Computed properties of MnCuInAl (P4mm)

The starting structure is that of Al2MnCu (P4/mmm), with 1/2 of the Al replaced by In in one ordered arrangement.

How was it computed?
Structure relaxed by PBE in the program VASP. Relaxed separately: the machine-learned potential SevenNet-0.

Computing times, on virtual CPUs of a shared server
Method | k-points | One run
PBE (VASP) | 12×12×5 | 2.4 min on 1 CPU
SevenNet-0 | n/a | under 1 s on 1 CPU
One run is the wall time to compute the 4-atom cell from scratch, at fixed geometry with those k-points, plus any analysis of its bands, orbitals and charges, which differs between methods.

The density of states is a broadened average over interpolated bands, and can be 20% or more from the value at the Fermi level itself. The formation energy's elemental references include antiferromagnetic fcc Mn. The Fermi velocity is from interpolated bands, which at times puts it 10 to 20% too low. Bulk MnCuInAl was computed with parallel spins. At its relaxed geometry under PBE, the lower of two antiparallel starts ends within 15 meV per magnetic atom, so the true order is left open.

Where are the atoms?
{"space_group": "P4mm (No. 99)", "abc_angstrom": [2.976, 2.976, 6.896], "angles": [90, 90, 90], "sites": [["Al", "1a", 0, 0, 0.7521], ["Mn", "1b", 0.5, 0.5, 0.5316], ["Cu", "1b", 0.5, 0.5, 0.968], ["In", "1a", 0, 0, 0.2482]]}

What does the calculation predict?
Property | PBE | SevenNet-0
Formation energy (eV/atom) | −0.023 | −0.069
Spin moment per atom (μB) | 0.65 | n/a
Volume per atom (Å³) | 15.27 | 15.15
Bulk modulus (GPa) | n/a | 87
Density of states at E_F (states/eV per atom) | 0.43 | n/a
Highest phonon at Γ (cm⁻¹) | 285 | 299
Mean Fermi velocity (10⁵ m/s) | 4.3 | n/a

It has no band gap in PBE, and the states at the Fermi level are mainly Mn d.

What is known of its stability?
At 0 K, PBE finds no imaginary vibration at the zone centre.